Relaxed structures: RbNaZn2P2

In RbNaZn2P2, every P atom was replaced by As or Sb. Each began in the structure of RbNaZn2P2, and the atoms and the lattice relaxed within its symmetry.

RbNaZn2P2 (P-3m1), relaxed in PBEsol (Quantum ESPRESSO):
{"group": "P-3m1", "cell": {"a": 4.026, "c": 9.556}, "sites": [["Na", "1b", 0, 0, 0.5], ["P", "2d", "1/3", "2/3", 0.7229], ["Rb", "1a", 0, 0, 0], ["Zn", "2d", "1/3", "2/3", 0.2844]]}

RbNaZn2P2 (P-3m1), relaxed in LDA (GPAW):
{"group": "P-3m1", "cell": {"a": 3.98, "c": 9.373}, "sites": [["Na", "1b", 0, 0, 0.5], ["P", "2d", "1/3", "2/3", 0.7219], ["Rb", "1a", 0, 0, 0], ["Zn", "2d", "1/3", "2/3", 0.2856]]}

RbNaZn2P2 (P-3m1), relaxed in GAM (VASP):
{"group": "P-3m1", "cell": {"a": 4.092, "c": 9.932}, "sites": [["Na", "1b", 0, 0, 0.5], ["P", "2d", "1/3", "2/3", 0.7235], ["Rb", "1a", 0, 0, 0], ["Zn", "2d", "1/3", "2/3", 0.282]]}

RbNaZn2P2 (P-3m1), relaxed in r2SCANh (VASP):
{"group": "P-3m1", "cell": {"a": 4.042, "c": 9.647}, "sites": [["Na", "1b", 0, 0, 0.5], ["P", "2d", "1/3", "2/3", 0.7201], ["Rb", "1a", 0, 0, 0], ["Zn", "2d", "1/3", "2/3", 0.2855]]}

RbNaZn2As2 (P-3m1), relaxed in PBEsol (Quantum ESPRESSO):
{"group": "P-3m1", "cell": {"a": 4.185, "c": 9.631}, "sites": [["As", "2d", "1/3", "2/3", 0.7238], ["Na", "1b", 0, 0, 0.5], ["Rb", "1a", 0, 0, 0], ["Zn", "2d", "1/3", "2/3", 0.2881]]}

RbNaZn2As2 (P-3m1), relaxed in LDA (GPAW):
{"group": "P-3m1", "cell": {"a": 4.129, "c": 9.43}, "sites": [["As", "2d", "1/3", "2/3", 0.7232], ["Na", "1b", 0, 0, 0.5], ["Rb", "1a", 0, 0, 0], ["Zn", "2d", "1/3", "2/3", 0.2888]]}

RbNaZn2As2 (P-3m1), relaxed in GAM (VASP):
{"group": "P-3m1", "cell": {"a": 4.318, "c": 10.162}, "sites": [["As", "2d", "1/3", "2/3", 0.726], ["Na", "1b", 0, 0, 0.5], ["Rb", "1a", 0, 0, 0], ["Zn", "2d", "1/3", "2/3", 0.285]]}

RbNaZn2As2 (P-3m1), relaxed in r2SCANh (VASP):
{"group": "P-3m1", "cell": {"a": 4.192, "c": 9.778}, "sites": [["As", "2d", "1/3", "2/3", 0.7212], ["Na", "1b", 0, 0, 0.5], ["Rb", "1a", 0, 0, 0], ["Zn", "2d", "1/3", "2/3", 0.2876]]}

RbNaZn2Sb2 (P-3m1), relaxed in PBEsol (Quantum ESPRESSO) (doubtful: two programs disagree under PBEsol):
{"group": "P-3m1", "cell": {"a": 4.486, "c": 9.766}, "sites": [["Na", "1b", 0, 0, 0.5], ["Rb", "1a", 0, 0, 0], ["Sb", "2d", "1/3", "2/3", 0.723], ["Zn", "2d", "1/3", "2/3", 0.3007]]}

RbNaZn2Sb2 (P-3m1), relaxed in LDA (GPAW):
{"group": "P-3m1", "cell": {"a": 4.423, "c": 9.553}, "sites": [["Na", "1b", 0, 0, 0.5], ["Rb", "1a", 0, 0, 0], ["Sb", "2d", "1/3", "2/3", 0.7226], ["Zn", "2d", "1/3", "2/3", 0.3019]]}

RbNaZn2Sb2 (P-3m1), relaxed in GAM (VASP):
{"group": "P-3m1", "cell": {"a": 4.647, "c": 10.474}, "sites": [["Na", "1b", 0, 0, 0.5], ["Rb", "1a", 0, 0, 0], ["Sb", "2d", "1/3", "2/3", 0.7271], ["Zn", "2d", "1/3", "2/3", 0.2928]]}

RbNaZn2Sb2 (P-3m1), relaxed in r2SCANh (VASP):
{"group": "P-3m1", "cell": {"a": 4.506, "c": 10.008}, "sites": [["Na", "1b", 0, 0, 0.5], ["Rb", "1a", 0, 0, 0], ["Sb", "2d", "1/3", "2/3", 0.7217], ["Zn", "2d", "1/3", "2/3", 0.296]]}

RbNaZn2As2 (P-3m1), held on the lattice of RbNaZn2P2, relaxed in HSE06 (VASP):
{"group": "P-3m1", "cell": {"a": 4.075, "c": 9.707}, "sites": [["As", "2d", "1/3", "2/3", 0.723], ["Na", "1b", 0, 0, 0.5], ["Rb", "1a", 0, 0, 0], ["Zn", "2d", "1/3", "2/3", 0.2884]]}

RbNaZn2As2 (P-3m1), held on the lattice of RbNaZn2P2, relaxed in PBEsol (Quantum ESPRESSO):
{"group": "P-3m1", "cell": {"a": 4.026, "c": 9.556}, "sites": [["As", "2d", "1/3", "2/3", 0.7254], ["Na", "1b", 0, 0, 0.5], ["Rb", "1a", 0, 0, 0], ["Zn", "2d", "1/3", "2/3", 0.2889]]}

RbNaZn2As2 (P-3m1), held on the lattice of RbNaZn2P2, relaxed in r2SCAN (VASP):
{"group": "P-3m1", "cell": {"a": 4.042, "c": 9.658}, "sites": [["As", "2d", "1/3", "2/3", 0.7221], ["Na", "1b", 0, 0, 0.5], ["Rb", "1a", 0, 0, 0], ["Zn", "2d", "1/3", "2/3", 0.2883]]}

RbNaZn2As2 (P-3m1), held on the lattice of RbNaZn2P2, relaxed in LDA (GPAW):
{"group": "P-3m1", "cell": {"a": 3.981, "c": 9.376}, "sites": [["As", "2d", "1/3", "2/3", 0.7245], ["Na", "1b", 0, 0, 0.5], ["Rb", "1a", 0, 0, 0], ["Zn", "2d", "1/3", "2/3", 0.29]]}

RbNaZn2As2 (P-3m1), held on the lattice of RbNaZn2P2, relaxed in GAM (VASP):
{"group": "P-3m1", "cell": {"a": 4.092, "c": 9.933}, "sites": [["As", "2d", "1/3", "2/3", 0.7261], ["Na", "1b", 0, 0, 0.5], ["Rb", "1a", 0, 0, 0], ["Zn", "2d", "1/3", "2/3", 0.287]]}

RbNaZn2As2 (P-3m1), held on the lattice of RbNaZn2P2, relaxed in r2SCANh (VASP):
{"group": "P-3m1", "cell": {"a": 4.043, "c": 9.652}, "sites": [["As", "2d", "1/3", "2/3", 0.7221], ["Na", "1b", 0, 0, 0.5], ["Rb", "1a", 0, 0, 0], ["Zn", "2d", "1/3", "2/3", 0.2867]]}
